Relaxed structures: CuInSe2

A uniaxial stress strained CuInSe2 along [110]. Positive strain is tensile. The atoms and the rest of the lattice relaxed, so that the only stress is the imposed one.

CuInSe2 (I-42d), -1.6% uniaxial strain along [110], relaxed in r2SCAN:
{"group": "Fdd2", "cell": {"a": 8.076, "b": 8.207, "c": 11.792}, "sites": [["Cu", "8a", 0, 0, 0.0006], ["In", "8a", 0, 0, 0.501], ["Se", "16b", 0.0151, 0.2349, 0.1242]]}

CuInSe2 (I-42d), -1.6% uniaxial strain along [110], relaxed in PBEsol:
{"group": "Fdd2", "cell": {"a": 8.018, "b": 8.15, "c": 11.721}, "sites": [["Cu", "8a", 0, 0, 0.0007], ["In", "8a", 0, 0, 0.501], ["Se", "16b", 0.0173, 0.2327, 0.1242]]}

CuInSe2 (I-42d), -0.8% uniaxial strain along [110], relaxed in r2SCAN:
{"group": "Fdd2", "cell": {"a": 8.142, "b": 8.207, "c": 11.731}, "sites": [["Cu", "8a", 0, 0, 0.0003], ["In", "8a", 0, 0, 0.5005], ["Se", "16b", 0.0149, 0.235, 0.1246]]}

CuInSe2 (I-42d), -0.8% uniaxial strain along [110], relaxed in PBEsol:
{"group": "Fdd2", "cell": {"a": 8.084, "b": 8.149, "c": 11.661}, "sites": [["Cu", "8a", 0, 0, 0.0003], ["In", "8a", 0, 0, 0.5005], ["Se", "16b", 0.0172, 0.2328, 0.1246]]}

CuInSe2 (I-42d), +0.8% uniaxial strain along [110], relaxed in r2SCAN:
{"group": "Fdd2", "cell": {"a": 8.208, "b": 8.273, "c": 11.609}, "sites": [["Cu", "8a", 0, 0, 0.2503], ["In", "8a", 0, 0, 0.7505], ["Se", "16b", 0.0147, 0.2353, 0.3746]]}

CuInSe2 (I-42d), +1.6% uniaxial strain along [110], relaxed in r2SCAN:
{"group": "Fdd2", "cell": {"a": 8.21, "b": 8.339, "c": 11.547}, "sites": [["Cu", "8a", 0, 0, 0.2505], ["In", "8a", 0, 0, 0.751], ["Se", "16b", 0.0145, 0.2354, 0.3742]]}

CuInSe2 (I-42d), +1.6% uniaxial strain along [110], other dimensions held, relaxed in r2SCAN:
{"group": "Fdd2", "cell": {"a": 8.207, "b": 8.339, "c": 11.671}, "sites": [["Cu", "8a", 0, 0, 0.2505], ["In", "8a", 0, 0, 0.751], ["Se", "16b", 0.0144, 0.2355, 0.3742]]}

CuInSe2 (I-42d), +1.6% uniaxial strain along [110], other dimensions held, relaxed in PBEsol:
{"group": "Fdd2", "cell": {"a": 8.149, "b": 8.279, "c": 11.599}, "sites": [["Cu", "8a", 0, 0, 0.2507], ["In", "8a", 0, 0, 0.7509], ["Se", "16b", 0.0167, 0.2332, 0.3742]]}
